Relaxed structures: InAl4P3Sb2

In InAl4P3Sb2, every Sb atom was replaced by N or Bi. Each began in the structure of InAl4P3Sb2, and the atoms and the lattice relaxed within its symmetry.

InAl4P3Sb2 (R3m), relaxed in PBEsol:
{"group": "R3m", "cell": {"a": 4.115, "c": 50.505}, "sites": [["Al", "3a", 0, 0, 0.007], ["Al", "3a", 0, 0, 0.2006], ["Al", "3a", 0, 0, 0.4007], ["Al", "3a", 0, 0, 0.7945], ["In", "3a", 0, 0, 0.598], ["P", "3a", 0, 0, 0.0539], ["P", "3a", 0, 0, 0.2472], ["P", "3a", 0, 0, 0.4477], ["Sb", "3a", 0, 0, 0.6533], ["Sb", "3a", 0, 0, 0.847]]}

InAl4P3N2 (R3m), relaxed in r2SCAN:
{"group": "R3m", "cell": {"a": 3.604, "c": 45.654}, "sites": [["Al", "3a", 0, 0, 0.1931], ["Al", "3a", 0, 0, 0.4016], ["Al", "3a", 0, 0, 0.8073], ["Al", "3a", 0, 0, 0.9964], ["In", "3a", 0, 0, 0.6048], ["N", "3a", 0, 0, 0.6526], ["N", "3a", 0, 0, 0.8488], ["P", "3a", 0, 0, 0.0479], ["P", "3a", 0, 0, 0.2443], ["P", "3a", 0, 0, 0.4531]]}

InAl4P3N2 (R3m), relaxed in PBEsol:
{"group": "R3m", "cell": {"a": 3.586, "c": 45.754}, "sites": [["Al", "3a", 0, 0, 0.0038], ["Al", "3a", 0, 0, 0.1924], ["Al", "3a", 0, 0, 0.5983], ["Al", "3a", 0, 0, 0.8073], ["In", "3a", 0, 0, 0.3948], ["N", "3a", 0, 0, 0.1509], ["N", "3a", 0, 0, 0.3473], ["P", "3a", 0, 0, 0.5469], ["P", "3a", 0, 0, 0.7559], ["P", "3a", 0, 0, 0.9524]]}

InAl4P3Bi2 (R3m), relaxed in PBEsol:
{"group": "R3m", "cell": {"a": 4.159, "c": 51.238}, "sites": [["Al", "3a", 0, 0, 0.0085], ["Al", "3a", 0, 0, 0.2014], ["Al", "3a", 0, 0, 0.4008], ["Al", "3a", 0, 0, 0.7932], ["Bi", "3a", 0, 0, 0.6533], ["Bi", "3a", 0, 0, 0.8464], ["In", "3a", 0, 0, 0.5973], ["P", "3a", 0, 0, 0.0547], ["P", "3a", 0, 0, 0.2473], ["P", "3a", 0, 0, 0.4472]]}

InAl4P3Bi2 (R3m), held on the lattice of InAl4P3Sb2, relaxed in r2SCAN:
{"group": "R3m", "cell": {"a": 4.129, "c": 50.656}, "sites": [["Al", "3a", 0, 0, 0.2066], ["Al", "3a", 0, 0, 0.5992], ["Al", "3a", 0, 0, 0.7988], ["Al", "3a", 0, 0, 0.9918], ["Bi", "3a", 0, 0, 0.1535], ["Bi", "3a", 0, 0, 0.3466], ["In", "3a", 0, 0, 0.4027], ["P", "3a", 0, 0, 0.5527], ["P", "3a", 0, 0, 0.7527], ["P", "3a", 0, 0, 0.9454]]}

InAl4P3Bi2 (R3m), held on the lattice of InAl4P3Sb2, relaxed in PBEsol:
{"group": "R3m", "cell": {"a": 4.116, "c": 50.487}, "sites": [["Al", "3a", 0, 0, 0.0087], ["Al", "3a", 0, 0, 0.2013], ["Al", "3a", 0, 0, 0.4007], ["Al", "3a", 0, 0, 0.7927], ["Bi", "3a", 0, 0, 0.6534], ["Bi", "3a", 0, 0, 0.846], ["In", "3a", 0, 0, 0.5973], ["P", "3a", 0, 0, 0.0551], ["P", "3a", 0, 0, 0.2474], ["P", "3a", 0, 0, 0.4473]]}
